Relaxed structures: LiIO3

In LiIO3, one I atom in 6 was replaced by Si, Ti or W. All runs used one cell of 30 atoms, in which the atoms and the lattice relaxed.

Si substituting for I in LiIO3 (P63), 1 in 6, relaxed in PBE (VASP):
{"group": "R3", "cell": {"a": 9.427, "c": 15.827}, "sites": [["I", "3a", 0, 0, 0.4974], ["I", "3a", 0, 0, 0.8254], ["I", "9b", 0.0098, 0.6725, 0.6633], ["Li", "9b", 0.0112, 0.3338, 0.3073], ["Li", "9b", 0.0371, 0.37, 0.8083], ["O", "9b", 0.0619, 0.1961, 0.5503], ["O", "9b", 0.0631, 0.1905, 0.231], ["O", "9b", 0.0706, 0.1977, 0.8789], ["O", "9b", 0.1894, 0.7949, 0.0537], ["O", "9b", 0.1941, 0.7849, 0.3833], ["O", "9b", 0.1947, 0.4017, 0.7129], ["Si", "3a", 0, 0, 0.2288]]}

Ti substituting for I in LiIO3 (P63), 1 in 6, spin-polarized, relaxed in PBE (VASP):
{"group": "R3", "cell": {"a": 9.391, "c": 15.382}, "sites": [["I", "3a", 0, 0, 0.1616], ["I", "3a", 0, 0, 0.8374], ["I", "9b", 0.0093, 0.6869, 0.3334], ["Li", "9b", 0.0028, 0.3237, 0.4737], ["Li", "9b", 0.0044, 0.3639, 0.3031], ["O", "9b", 0.0565, 0.1942, 0.2181], ["O", "9b", 0.0645, 0.1967, 0.8925], ["O", "9b", 0.0701, 0.1947, 0.5515], ["O", "9b", 0.1782, 0.7824, 0.7222], ["O", "9b", 0.1925, 0.4049, 0.3843], ["O", "9b", 0.2055, 0.772, 0.0616], ["Ti", "3a", 0, 0, 0.4985]]}

W substituting for I in LiIO3 (P63), 1 in 6, spin-polarized, relaxed in PBE (VASP):
{"group": "R3", "cell": {"a": 9.668, "c": 15.793}, "sites": [["I", "3a", 0, 0, 0.1484], ["I", "3a", 0, 0, 0.8443], ["I", "9b", 0.0262, 0.7292, 0.3344], ["Li", "9b", 0.0058, 0.3232, 0.4798], ["Li", "9b", 0.007, 0.41, 0.3055], ["O", "9b", 0.0364, 0.1819, 0.2046], ["O", "9b", 0.0424, 0.1871, 0.8961], ["O", "9b", 0.0608, 0.1878, 0.5496], ["O", "9b", 0.1333, 0.7534, 0.7184], ["O", "9b", 0.1595, 0.3872, 0.3814], ["O", "9b", 0.1942, 0.115, 0.4066], ["W", "3a", 0, 0, 0.4972]]}
